Crystal record: SnSiO4 (F222)

This crystal was modelled from GeSiO4 (F222; itself made from SiO2 by substitution) by replacing Ge by Sn.

How was it computed?
Structure relaxed by PBE in the program VASP. Also run on that structure: r2SCAN (VASP). Relaxed separately: the machine-learned potential SevenNet-l3i5+D3(BJ).

Computing times, on virtual CPUs of a shared server
Method | k-points | One run
PBE (VASP) | 6×6×6 | 3.6 min on 2 CPUs
r2SCAN (VASP) | 6×6×6 | 6.9 min on 2 CPUs
SevenNet-l3i5+D3(BJ) | n/a | 1 s on 1 CPU
One run is the wall time to compute the 12-atom cell from scratch, at fixed geometry with those k-points, plus any analysis of its bands, orbitals and charges, which differs between methods.

A machine-learned potential finds that this structure, once disturbed, distorts and gains at least 11 meV per atom.

Where are the atoms?
The crystal is orthorhombic (F222). Its primitive cell in extended XYZ format, in Å:
12
Lattice="5.1797 0 0 -2.5899 -5.0837 0 -2.5899 0 -8.1058" pbc="T T T"
O -1.063 -3.866 -1.854
O -1.063 -1.218 -6.252
O -1.526 -3.866 -6.252
O 3.653 -1.218 -1.854
O 2.59 -2.843 0
O 0 -2.241 0
O 1.295 -0.97 -4.053
O 1.295 -4.113 -4.053
Si -1.295 -2.542 -7.169
Si -1.295 -2.542 -0.937
Sn 2.59 0 -2.93
Sn 0 0 -5.176

Si has 4 O at 1.63 Å; Sn has 4 O at 1.94 to 1.97 Å.

What is known of its stability?
At 0 K, SevenNet-l3i5+D3(BJ) finds it unstable, with imaginary vibration at the zone centre (down to 82i cm⁻¹).

What does the calculation predict?
Method | Band gap (eV) | Formation energy (eV/atom) | Volume per atom (Å³) | Harmonic-mean electron mass (m_e)
PBE | 2.51 | −2.022 | 17.79 | 0.605
SevenNet-l3i5+D3(BJ) | n/a | −2.028 | 17.33 | n/a
r2SCAN | 3.05 | n/a | n/a | n/a

In PBE the gap is direct; the valence edge is mainly O p; the conduction edge is mainly Sn s, O p and O s.